Relaxed structures: ZnTiO3

In ZnTiO3, one Zn atom in 8 was replaced by Zr, Hf or Ta. All runs used one cell of 40 atoms, in which the atoms and the lattice relaxed.

Zr substituting for Zn in ZnTiO3 (R3c), 1 in 8, spin-polarized, relaxed in r2SCAN (VASP):
{"group": "R3", "cell": {"a": 10.261, "c": 13.773}, "sites": [["O", "9b", 0.0167, 0.8477, 0.7139], ["O", "9b", 0.0207, 0.17, 0.2135], ["O", "9b", 0.0217, 0.6741, 0.2147], ["O", "9b", 0.0263, 0.3499, 0.715], ["O", "9b", 0.1495, 0.6732, 0.7137], ["O", "9b", 0.1498, 0.4791, 0.2122], ["O", "9b", 0.1569, 0.0158, 0.8848], ["O", "9b", 0.16, 0.1438, 0.3804], ["Ti", "3a", 0, 0, 0.2793], ["Ti", "3a", 0, 0, 0.7781], ["Ti", "9b", 0.009, 0.5071, 0.2842], ["Ti", "9b", 0.1706, 0.8289, 0.1187], ["Zn", "3a", 0, 0, 0.4972], ["Zn", "9b", 0.0021, 0.4995, 0.5028], ["Zn", "9b", 0.0038, 0.4982, 0.0028], ["Zr", "3a", 0, 0, 0.9985]]}

Zr substituting for Zn in ZnTiO3 (R3c), 1 in 8, spin-polarized, relaxed in PBEsol (VASP):
{"group": "R3", "cell": {"a": 10.221, "c": 13.741}, "sites": [["O", "9b", 0.0178, 0.8479, 0.7141], ["O", "9b", 0.0209, 0.1705, 0.2124], ["O", "9b", 0.022, 0.674, 0.2141], ["O", "9b", 0.0253, 0.3501, 0.7152], ["O", "9b", 0.148, 0.6721, 0.7137], ["O", "9b", 0.1503, 0.4786, 0.213], ["O", "9b", 0.1576, 0.017, 0.8857], ["O", "9b", 0.1606, 0.1436, 0.3799], ["Ti", "3a", 0, 0, 0.2802], ["Ti", "3a", 0, 0, 0.7793], ["Ti", "9b", 0.0095, 0.5085, 0.2843], ["Ti", "9b", 0.1683, 0.3409, 0.1185], ["Zn", "3a", 0, 0, 0.4963], ["Zn", "9b", 0.0027, 0.5002, 0.5035], ["Zn", "9b", 0.0042, 0.4993, 0.0018], ["Zr", "3a", 0, 0, 0.9993]]}

Hf substituting for Zn in ZnTiO3 (R3c), 1 in 8, spin-polarized, relaxed in r2SCAN (VASP):
{"group": "R3", "cell": {"a": 10.249, "c": 13.79}, "sites": [["Hf", "3a", 0, 0, 0.994], ["O", "9b", 0.0164, 0.8469, 0.7134], ["O", "9b", 0.0208, 0.6739, 0.2144], ["O", "9b", 0.0211, 0.1708, 0.2151], ["O", "9b", 0.0267, 0.35, 0.7154], ["O", "9b", 0.1492, 0.4788, 0.2123], ["O", "9b", 0.1531, 0.6727, 0.7136], ["O", "9b", 0.1562, 0.0154, 0.8845], ["O", "9b", 0.1605, 0.1438, 0.3811], ["Ti", "3a", 0, 0, 0.2798], ["Ti", "3a", 0, 0, 0.7769], ["Ti", "9b", 0.009, 0.5073, 0.2843], ["Ti", "9b", 0.1698, 0.8293, 0.1189], ["Zn", "3a", 0, 0, 0.4974], ["Zn", "9b", 0.0015, 0.4986, 0.5024], ["Zn", "9b", 0.0046, 0.4981, 0.0028]]}

Hf substituting for Zn in ZnTiO3 (R3c), 1 in 8, spin-polarized, relaxed in PBEsol (VASP):
{"group": "R3", "cell": {"a": 10.21, "c": 13.763}, "sites": [["Hf", "3a", 0, 0, 0.9946], ["O", "9b", 0.0171, 0.847, 0.7133], ["O", "9b", 0.0207, 0.6735, 0.2137], ["O", "9b", 0.0217, 0.1715, 0.2144], ["O", "9b", 0.0263, 0.3507, 0.7158], ["O", "9b", 0.1497, 0.4781, 0.2131], ["O", "9b", 0.1516, 0.6718, 0.7139], ["O", "9b", 0.1571, 0.0167, 0.8851], ["O", "9b", 0.161, 0.1437, 0.3808], ["Ti", "3a", 0, 0, 0.2808], ["Ti", "3a", 0, 0, 0.778], ["Ti", "9b", 0.0096, 0.509, 0.2843], ["Ti", "9b", 0.1685, 0.34, 0.1186], ["Zn", "3a", 0, 0, 0.4968], ["Zn", "9b", 0.0018, 0.4987, 0.5029], ["Zn", "9b", 0.005, 0.4986, 0.0018]]}

Ta substituting for Zn in ZnTiO3 (R3c), 1 in 8, spin-polarized, relaxed in r2SCAN (VASP):
{"group": "R3", "cell": {"a": 10.251, "c": 13.838}, "sites": [["O", "9b", 0.0128, 0.8441, 0.7114], ["O", "9b", 0.0161, 0.6729, 0.2139], ["O", "9b", 0.0219, 0.1724, 0.2178], ["O", "9b", 0.031, 0.348, 0.7165], ["O", "9b", 0.1468, 0.4793, 0.2103], ["O", "9b", 0.153, 0.0139, 0.8837], ["O", "9b", 0.1616, 0.143, 0.3815], ["O", "9b", 0.1627, 0.6685, 0.7116], ["Ta", "3a", 0, 0, 0.9887], ["Ti", "3a", 0, 0, 0.2812], ["Ti", "3a", 0, 0, 0.7732], ["Ti", "9b", 0.01, 0.5085, 0.2842], ["Ti", "9b", 0.1698, 0.3408, 0.1221], ["Zn", "3a", 0, 0, 0.4963], ["Zn", "9b", 0.0011, 0.4964, 0.5027], ["Zn", "9b", 0.0085, 0.4978, 0.0057]]}

Ta substituting for Zn in ZnTiO3 (R3c), 1 in 8, spin-polarized, relaxed in PBEsol (VASP):
{"group": "R3", "cell": {"a": 10.202, "c": 13.815}, "sites": [["O", "9b", 0.0151, 0.8444, 0.7109], ["O", "9b", 0.0172, 0.6722, 0.212], ["O", "9b", 0.0231, 0.1732, 0.2173], ["O", "9b", 0.0298, 0.3505, 0.7172], ["O", "9b", 0.1479, 0.4783, 0.2122], ["O", "9b", 0.1548, 0.014, 0.8835], ["O", "9b", 0.1612, 0.6672, 0.7125], ["O", "9b", 0.1621, 0.1437, 0.3815], ["Ta", "3a", 0, 0, 0.9869], ["Ti", "3a", 0, 0, 0.2828], ["Ti", "3a", 0, 0, 0.7747], ["Ti", "9b", 0.009, 0.5093, 0.285], ["Ti", "9b", 0.1682, 0.3404, 0.1217], ["Zn", "3a", 0, 0, 0.4966], ["Zn", "9b", 0.0074, 0.4973, 0.0039], ["Zn", "9b", 0.1633, 0.3343, 0.8361]]}
